Relaxed structures: Li2MgBr4

In Li2MgBr4, a fraction x of the Br atoms was replaced by Cl. Every composition used one cell of 7 atoms with 4 of these sites, and the atoms and the lattice relaxed.

Li2MgBr4 (Cmmm), relaxed in r2SCAN (our DFT code):
{"group": "Cmmm", "cell": {"a": 7.792, "b": 11.024, "c": 3.863}, "sites": [["Br", "4g", 0.2384, 0.5, 0], ["Br", "4j", 0, 0.2579, 0.5], ["Li", "4e", 0.25, 0.25, 0], ["Mg", "2c", 0, 0.5, 0.5]]}

Li2MgBr4 (Cmmm), relaxed in TM (VASP):
{"group": "Cmmm", "cell": {"a": 7.653, "b": 10.836, "c": 3.811}, "sites": [["Br", "4g", 0.2428, 0.5, 0], ["Br", "4j", 0, 0.2551, 0.5], ["Li", "4e", 0.25, 0.25, 0], ["Mg", "2c", 0, 0.5, 0.5]]}

Li2MgBr4 (Cmmm), relaxed in WC (SIESTA):
{"group": "Cmmm", "cell": {"a": 7.744, "b": 10.927, "c": 3.844}, "sites": [["Br", "4g", 0.2425, 0.5, 0], ["Br", "4j", 0, 0.2547, 0.5], ["Li", "4e", 0.25, 0.25, 0], ["Mg", "2c", 0, 0.5, 0.5]]}

Li2MgBr3Cl (Amm2), relaxed in PBEsol (our DFT code):
{"group": "Amm2", "cell": {"a": 3.78, "b": 10.576, "c": 7.738}, "sites": [["Br", "2a", 0, 0, 0.7393], ["Br", "4e", 0.5, 0.2497, 0.4959], ["Cl", "2a", 0, 0, 0.2802], ["Li", "4d", 0, 0.2425, 0.2452], ["Mg", "2b", 0.5, 0, 0.4984]]}

Li2MgBr3Cl (Amm2), relaxed in HSE06 (VASP):
{"group": "Amm2", "cell": {"a": 3.812, "b": 10.717, "c": 7.84}, "sites": [["Br", "2a", 0, 0, 0.7349], ["Br", "4e", 0.5, 0.2468, 0.4959], ["Cl", "2a", 0, 0, 0.2834], ["Li", "4d", 0, 0.243, 0.2461], ["Mg", "2b", 0.5, 0, 0.4978]]}

Li2MgBr2Cl2 (Cmmm), relaxed in r2SCAN+D3(BJ)-ATM (our DFT code):
{"group": "Cmmm", "cell": {"a": 7.34, "b": 10.762, "c": 3.716}, "sites": [["Br", "4g", 0.2456, 0, 0], ["Cl", "4j", 0, 0.2672, 0.5], ["Li", "4e", 0.25, 0.25, 0], ["Mg", "2c", 0, 0.5, 0.5]]}

Li2MgBr2Cl2 (Cmmm), relaxed in TM (VASP):
{"group": "Cmmm", "cell": {"a": 7.304, "b": 10.677, "c": 3.69}, "sites": [["Br", "4g", 0.2444, 0, 0], ["Cl", "4j", 0, 0.2656, 0.5], ["Li", "4e", 0.25, 0.25, 0], ["Mg", "2c", 0, 0.5, 0.5]]}

Li2MgBr2Cl2 (Cmmm), relaxed in WC (SIESTA):
{"group": "Cmmm", "cell": {"a": 7.353, "b": 10.856, "c": 3.72}, "sites": [["Br", "4g", 0.2433, 0, 0], ["Cl", "4j", 0, 0.2668, 0.5], ["Li", "4e", 0.25, 0.25, 0], ["Mg", "2c", 0, 0.5, 0.5]]}

Li2MgBrCl3 (Amm2), relaxed in PBEsol (our DFT code):
{"group": "Amm2", "cell": {"a": 3.656, "b": 10.552, "c": 7.246}, "sites": [["Br", "2a", 0, 0, 0.7594], ["Cl", "2a", 0, 0, 0.2642], ["Cl", "4e", 0.5, 0.2359, 0.4952], ["Li", "4d", 0, 0.2434, 0.2435], ["Mg", "2b", 0.5, 0, 0.4991]]}

Li2MgBrCl3 (Amm2), relaxed in HSE06 (VASP):
{"group": "Amm2", "cell": {"a": 3.688, "b": 10.667, "c": 7.338}, "sites": [["Br", "2a", 0, 0, 0.7547], ["Cl", "2a", 0, 0, 0.2678], ["Cl", "4e", 0.5, 0.2336, 0.4953], ["Li", "4d", 0, 0.2437, 0.2442], ["Mg", "2b", 0.5, 0, 0.4985]]}

Li2MgCl4 (Cmmm), relaxed in WC (SIESTA):
{"group": "Cmmm", "cell": {"a": 7.267, "b": 10.312, "c": 3.624}, "sites": [["Cl", "4g", 0.2391, 0.5, 0], ["Cl", "4j", 0, 0.2575, 0.5], ["Li", "4e", 0.25, 0.25, 0], ["Mg", "2c", 0, 0.5, 0.5]]}
